Computed properties of Na3InP2O8 (C2/m)

The starting structure is Materials Project mp-6017.

The geometry is from r2SCAN (our DFT code, 500 eV cutoff) under symmetry constraints. Single-point runs followed with the hybrid HSE06 (our DFT code). Values from PBEsol (our DFT code) follow a separate relaxation.

Computing times, on virtual CPUs of a shared AMD EPYC server
Method | k-points | One run
r2SCAN (our DFT code) | 6×6×4 | 64 s on 1 CPU
PBEsol (our DFT code) | 6×6×4 | 40 s on 1 CPU
r2SCAN+D3(BJ)-ATM (our DFT code) | 6×6×4 | 45 s on 1 CPU
mTASK (VASP) | 6×6×4 | not given
M08-SO (VASP) | 3×3×2 | not given
HSE06 (our DFT code) | 3×3×2 | 51 s on 1 CPU
RPA@r2SCAN (VASP) | n/a | not given
HSE06+BSE (VASP) | 6×6×4 | not given
One run is the wall time to compute the 14-atom cell from scratch, at fixed geometry with those k-points, plus any analysis of its bands, orbitals and charges, which differs between methods. The time of a method with +BSE in its name includes its semilocal bands and screening, but not the run whose gap it borrows. The RPA's time for a cell covers about twenty starts of its program, on the primitive cell and several k-meshes, which count as one run.

The formation energy's elemental references include orthorhombic P.

The crystal is monoclinic (C2/m). Its primitive cell in POSCAR format:
Na3InP2O8
1.0
4.3179 -2.7326 0.001
4.3179 2.7326 0.001
-0.0191 0 7.0226
O Na P In
8 3 2 1
Direct
0.2454 0.2454 0.4571
0.7546 0.7546 0.5429
0.2493 0.2493 0.0989
0.7507 0.7507 0.9011
0.7752 0.3153 0.7214
0.2248 0.6847 0.2786
0.6847 0.2248 0.2786
0.3153 0.7752 0.7214
0 0 0
0.3104 0.3104 0.7852
0.6896 0.6896 0.2148
0.3469 0.3469 0.2774
0.6531 0.6531 0.7226
0 0 0.5

Property | r2SCAN | HSE06 | PBEsol
Band gap (eV) | 4.24 | 5.37 | 3.44
Formation energy (eV/atom) | −2.376 | n/a | −2.216
Volume per atom (Å³) | 11.84 | n/a | 11.93
Mean static permittivity | 12.3 | n/a | 12.7
Bulk modulus (GPa) | n/a | n/a | 76

In r2SCAN the gap is indirect; the valence edge is mainly O p. M08-SO typically makes a semiconductor's gap 1.7 eV too wide. The hybrid M08-SO in the program VASP disagrees on the band gap, giving 8.42 eV. Excitons were added by the Bethe-Salpeter equation (HSE06+BSE, in VASP), on PBEsol bands moved rigidly to the gap of HSE06. In tests, such excitons' binding energies lay up to 35% above those of published calculations. The ions are held still. In a polar crystal their screening weakens the real binding, at times severalfold if it is well under 1 eV. The equation's k-mesh and limited bands can put its refractive index 5% off, or 10% near the absorption edge. HSE06's gap is often 1 to 3 eV too narrow in a wide-gap crystal, and about 1 eV in a thin film, which puts the excitons too low by as much, and an index up to 15% too high. In HSE06+BSE, the lowest direct exciton's binding energy is 0.87 eV and the mean refractive index at 589 nm is 1.71. The binding energy counts from the smallest direct gap, and that exciton is dark or weak.

At 0 K, r2SCAN finds no imaginary vibration at the zone centre. The RPA's numerical error is about 5 meV per atom in a crystal with a clear gap and 15 in one without, or at times three times that, so it doesn't resolve smaller differences. In RPA@r2SCAN (VASP), at the r2SCAN geometry, this crystal's formation energy from the elements is −2.393 eV/atom.